Relaxed structures: Fe5Ni

Films of Fe5Ni with (11-20) faces were cut to different thicknesses. Each has the bulk's composition, and bare surfaces. Indices refer to the conventional cell of the ordered crystal (R-3m). On the cubic axes of the simpler crystal in which Fe and Ni aren't told apart, (11-20) is of the type {110}. The in-plane lattice was held at the bulk's, and all atoms relaxed.

The (11-20) surface of Fe5Ni (R-3m), 3.9 Å film, spin-polarized, relaxed in PBE:
12
Lattice="6.7171 -0.0007 0 -2.2516 6.3494 0 0 0 14.9445" pbc="T T F"
Fe 5.714 0.766 6.407
Fe -1.249 5.583 6.407
Ni 3.359 0 6.486
Fe -1.126 3.175 6.553
Fe 1.481 1.542 6.97
Fe 2.984 4.807 6.97
Fe 4.11 1.632 7.975
Fe 0.356 4.716 7.975
Fe 0 0 8.392
Fe -0.123 2.408 8.537
Ni 2.233 3.174 8.459
Fe 4.588 3.941 8.537

The (11-20) surface of Fe5Ni (R-3m), 5.8 Å film, spin-polarized, relaxed in PBE:
18
Lattice="6.7171 -0.0007 0 -2.2516 6.3494 0 0 0 16.8891" pbc="T T F"
Fe -1.126 3.175 6.123
Ni 3.359 0 6.199
Fe 5.672 0.721 6.442
Fe -1.206 5.628 6.442
Fe 3.88 2.021 7.231
Fe 0.586 4.328 7.231
Fe 0 0 8.445
Fe 2.23 0.492 8.445
Fe -0.283 2.288 8.445
Ni 2.233 3.174 8.445
Fe 4.749 4.061 8.445
Fe 2.236 5.857 8.445
Fe 3.88 2.021 9.658
Fe 0.586 4.328 9.658
Fe 5.672 0.721 10.447
Fe -1.206 5.628 10.447
Ni 3.359 0 10.69
Fe -1.126 3.175 10.766

The (11-20) surface of Fe5Ni (R-3m), 7.8 Å film, spin-polarized, relaxed in PBE:
24
Lattice="6.7171 -0.0007 0 -2.2516 6.3494 0 0 0 18.8336" pbc="T T F"
Fe -1.126 3.175 6.454
Ni 3.359 0 6.609
Fe 5.635 0.229 6.698
Fe -1.169 6.12 6.698
Fe 0.288 1.943 7.865
Fe 4.178 4.406 7.865
Fe 4.379 1.78 8.003
Fe 0.086 4.569 8.003
Ni 2.233 3.174 8.115
Fe 2.279 0.713 8.653
Fe 2.187 5.636 8.653
Fe 0 0 9.272
Fe -1.126 3.175 9.561
Fe 3.313 2.461 10.181
Fe 1.153 3.888 10.181
Ni 3.359 0 10.719
Fe 1.212 1.394 10.831
Fe 3.253 4.954 10.831
Fe 5.303 1.231 10.968
Fe -0.838 5.118 10.968
Fe -0.043 2.945 12.135
Fe 4.509 3.403 12.135
Ni 2.233 3.174 12.225
Fe 0 0 12.38
